Relaxed structures: SiO2

The crystal structure of SiO2 was changed from I41/amd to P6222, anatase or P3221. The composition was held, and the atoms and the lattice relaxed within each structure's symmetry.

SiO2 (I41/amd), started as I41/amd, relaxed in r2SCAN (our DFT code):
{"group": "I4_1/amd", "origin": 2, "cell": {"a": 7.155, "c": 42.052}, "sites": [["O", "8c", 0, 0, 0], ["O", "8e", 0, 0.25, 0.2981], ["O", "8e", 0, 0.25, 0.796], ["O", "16h", 0, 0.0674, 0.3522], ["O", "32i", 0.1838, 0.0644, 0.0529], ["Si", "4b", 0, 0.25, 0.375], ["Si", "16h", 0, 0.0309, 0.9622], ["Si", "16h", 0, 0.0435, 0.3138]]}

SiO2 (I41/amd), started as I41/amd, relaxed in PBEsol (our DFT code):
{"group": "I4_1/amd", "origin": 2, "cell": {"a": 7.176, "c": 42.187}, "sites": [["O", "8d", 0, 0, 0.5], ["O", "8e", 0, 0.25, 0.2962], ["O", "8e", 0, 0.25, 0.7979], ["O", "16h", 0, 0.0665, 0.8523], ["O", "32i", 0.1845, 0.0637, 0.553], ["Si", "4a", 0, 0.25, 0.875], ["Si", "16h", 0, 0.0308, 0.4621], ["Si", "16h", 0, 0.0437, 0.8139]]}

SiO2 (I41/amd), started as I41/amd, relaxed in SCAN+rVV10 (VASP):
{"group": "I4_1/amd", "origin": 2, "cell": {"a": 7.145, "c": 41.952}, "sites": [["O", "8d", 0, 0, 0.5], ["O", "8e", 0, 0.25, 0.2961], ["O", "8e", 0, 0.25, 0.798], ["O", "16h", 0, 0.0675, 0.8522], ["O", "32i", 0.1836, 0.0646, 0.5529], ["Si", "4a", 0, 0.25, 0.875], ["Si", "16h", 0, 0.0312, 0.4621], ["Si", "16h", 0, 0.0434, 0.8138]]}

SiO2 (I41/amd), started as I41/amd, relaxed in r2SCAN+D3(BJ)-ATM (our DFT code):
{"group": "I4_1/amd", "origin": 2, "cell": {"a": 7.149, "c": 41.987}, "sites": [["O", "8c", 0, 0, 0], ["O", "8e", 0, 0.25, 0.298], ["O", "8e", 0, 0.25, 0.7961], ["O", "16h", 0, 0.0672, 0.3522], ["O", "32i", 0.184, 0.0642, 0.0529], ["Si", "4b", 0, 0.25, 0.375], ["Si", "16h", 0, 0.031, 0.9621], ["Si", "16h", 0, 0.0436, 0.3138]]}

SiO2 (P6222), unstable to distortion according to a learned potential, relaxed in SCAN+rVV10 (VASP):
{"group": "P6_222", "cell": {"a": 5.046, "c": 5.531}, "sites": [["O", "6j", 0.2082, 0.4163, 0.5], ["Si", "3c", 0, 0.5, "2/3"]]}

SiO2 (I41/amd), started as anatase, relaxed in SCAN+rVV10 (VASP):
{"group": "I4_1/amd", "origin": 2, "cell": {"a": 3.48, "c": 8.42}, "sites": [["O", "8e", 0, 0.25, 0.0837], ["Si", "4a", 0, 0.25, 0.875]]}
